Relaxed structures: TaNbCo6

In TaNbCo6, a fraction x of the Nb atoms was replaced by Mo. Every composition used one cell of 16 atoms with 2 of these sites, and the atoms and the lattice relaxed.

TaNbCo6 (Amm2), relaxed in PBE (VASP):
{"group": "Amm2", "cell": {"a": 4.145, "b": 5.163, "c": 8.944}, "sites": [["Co", "2a", 0, 0, 0.1582], ["Co", "2b", 0.5, 0, 0.8421], ["Co", "4d", 0, 0.2373, 0.9209], ["Co", "4e", 0.5, 0.2367, 0.0789], ["Nb", "2b", 0.5, 0, 0.3333], ["Ta", "2a", 0, 0, 0.6667]]}

TaMoCo6 (Amm2), spin-polarized, relaxed in PBE (VASP):
{"group": "Amm2", "cell": {"a": 4.117, "b": 5.133, "c": 8.89}, "sites": [["Co", "2a", 0, 0, 0.1622], ["Co", "2b", 0.5, 0, 0.8421], ["Co", "4d", 0, 0.2433, 0.9189], ["Co", "4e", 0.5, 0.2369, 0.079], ["Mo", "2b", 0.5, 0, 0.3333], ["Ta", "2a", 0, 0, 0.6667]]}
